Relaxed structures: SeS

The S and Se atoms of SeS were arranged in different patterns on the sites that they share. All patterns used one cell of 6 atoms, and the atoms and the lattice relaxed.

SeS (C2), C2 order with 100% unlike pairs, relaxed in PBE+D3(BJ) (GPAW) (doubtful):
{"group": "C2", "cell": {"a": 11.95, "b": 4.114, "c": 7.136, "beta": 126.62}, "sites": [["S", "2b", 0, 0.0457, 0.5], ["S", "4c", 0.1663, 0.2284, 0.2735], ["Se", "2a", 0, 0.5719, 0], ["Se", "4c", 0.1665, 0.7128, 0.7845]]}

SeS (P1), P1 order with 67% unlike pairs, relaxed in PBE+D3(BJ) (GPAW) (doubtful):
6
Lattice="-4.119 0.1083 -0.0337 1.894 3.5174 -4.7596 2.1502 -3.6247 -4.7796" pbc="T T T"
S 0.708 0.044 -7.927
S -0.55 0.78 -6.442
Se -0.578 -0.831 -4.835
Se 1.347 2.7 -4.754
Se 0.936 0.031 -3.147
S -0.518 0.805 -1.589

SeS (C2), C2 order with 33% unlike pairs, relaxed in PBE+D3(BJ) (GPAW) (doubtful):
{"group": "C2", "cell": {"a": 11.875, "b": 4.146, "c": 7.309, "beta": 126.74}, "sites": [["S", "2b", 0, 0.0063, 0.5], ["S", "4c", 0.159, 0.712, 0.7589], ["Se", "2a", 0, 0.5756, 0], ["Se", "4c", 0.1701, 0.2032, 0.2918]]}

SeS (P1), P1 order with 33% unlike pairs, relaxed in PBE+D3(BJ) (GPAW) (doubtful):
6
Lattice="-4.1231 0.0112 -0.0042 2.0124 3.6253 -4.764 2.1014 -3.6174 -4.7705" pbc="T T T"
S 0.759 0.076 -7.866
S -0.498 0.746 -6.336
S -0.483 -0.75 -4.861
Se 1.452 2.776 -4.691
Se 0.964 -0.038 -3.244
Se -0.566 0.864 -1.612
